Relaxed structures: FePtPdNi5

In FePtPdNi5, one Fe atom in 4 was replaced by Mn, Co or Zn. All runs used one cell of 32 atoms, in which the atoms and the lattice relaxed.

Mn substituting for Fe in FePtPdNi5 (P4/mmm), 1 in 4, spin-polarized, relaxed in PBEsol:
{"group": "I4/mmm", "cell": {"a": 7.342, "c": 13.946}, "sites": [["Fe", "2b", 0, 0, 0.5], ["Fe", "4c", 0, 0.5, 0], ["Mn", "2a", 0, 0, 0], ["Ni", "8h", 0.249, 0.249, 0.5], ["Ni", "16n", 0, 0.2495, 0.3838], ["Ni", "16n", 0, 0.2519, 0.1163], ["Pd", "8f", 0.25, 0.25, 0.25], ["Pt", "4d", 0, 0.5, 0.25], ["Pt", "4e", 0, 0, 0.2489]]}

Mn substituting for Fe in FePtPdNi5 (P4/mmm), 1 in 4, spin-polarized, relaxed in r2SCAN:
{"group": "I4/mmm", "cell": {"a": 7.397, "c": 14.051}, "sites": [["Fe", "2b", 0, 0, 0.5], ["Fe", "4c", 0, 0.5, 0], ["Mn", "2a", 0, 0, 0], ["Ni", "8h", 0.2489, 0.2489, 0.5], ["Ni", "16n", 0, 0.2497, 0.3836], ["Ni", "16n", 0, 0.2531, 0.117], ["Pd", "8f", 0.25, 0.25, 0.25], ["Pt", "4d", 0, 0.5, 0.25], ["Pt", "4e", 0, 0, 0.249]]}

Co substituting for Fe in FePtPdNi5 (P4/mmm), 1 in 4, spin-polarized, relaxed in PBEsol:
{"group": "I4/mmm", "cell": {"a": 7.345, "c": 13.873}, "sites": [["Co", "2a", 0, 0, 0], ["Fe", "2b", 0, 0, 0.5], ["Fe", "4c", 0, 0.5, 0], ["Ni", "8h", 0.2483, 0.2483, 0], ["Ni", "16n", 0, 0.2496, 0.1159], ["Ni", "16n", 0, 0.25, 0.3847], ["Pd", "8f", 0.25, 0.25, 0.25], ["Pt", "4d", 0, 0.5, 0.25], ["Pt", "4e", 0, 0, 0.2505]]}

Co substituting for Fe in FePtPdNi5 (P4/mmm), 1 in 4, spin-polarized, relaxed in r2SCAN:
{"group": "I4/mmm", "cell": {"a": 7.404, "c": 13.93}, "sites": [["Co", "2a", 0, 0, 0], ["Fe", "2b", 0, 0, 0.5], ["Fe", "4c", 0, 0.5, 0], ["Ni", "8h", 0.25, 0.25, 0.5], ["Ni", "16n", 0, 0.2496, 0.3843], ["Ni", "16n", 0, 0.2498, 0.1155], ["Pd", "8f", 0.25, 0.25, 0.25], ["Pt", "4d", 0, 0.5, 0.25], ["Pt", "4e", 0, 0, 0.2497]]}

Zn substituting for Fe in FePtPdNi5 (P4/mmm), 1 in 4, spin-polarized, relaxed in PBEsol:
{"group": "I4/mmm", "cell": {"a": 7.359, "c": 13.885}, "sites": [["Fe", "2b", 0, 0, 0.5], ["Fe", "4c", 0, 0.5, 0], ["Ni", "8h", 0.2467, 0.2467, 0.5], ["Ni", "16n", 0, 0.2498, 0.3836], ["Ni", "16n", 0, 0.2533, 0.1162], ["Pd", "8f", 0.25, 0.25, 0.25], ["Pt", "4d", 0, 0.5, 0.25], ["Pt", "4e", 0, 0, 0.2484], ["Zn", "2a", 0, 0, 0]]}

Zn substituting for Fe in FePtPdNi5 (P4/mmm), 1 in 4, spin-polarized, relaxed in r2SCAN:
{"group": "I4/mmm", "cell": {"a": 7.407, "c": 13.972}, "sites": [["Fe", "2b", 0, 0, 0.5], ["Fe", "4c", 0, 0.5, 0], ["Ni", "8h", 0.2474, 0.2474, 0.5], ["Ni", "16n", 0, 0.2499, 0.3836], ["Ni", "16n", 0, 0.2528, 0.1164], ["Pd", "8f", 0.25, 0.25, 0.25], ["Pt", "4d", 0, 0.5, 0.25], ["Pt", "4e", 0, 0, 0.2486], ["Zn", "2a", 0, 0, 0]]}
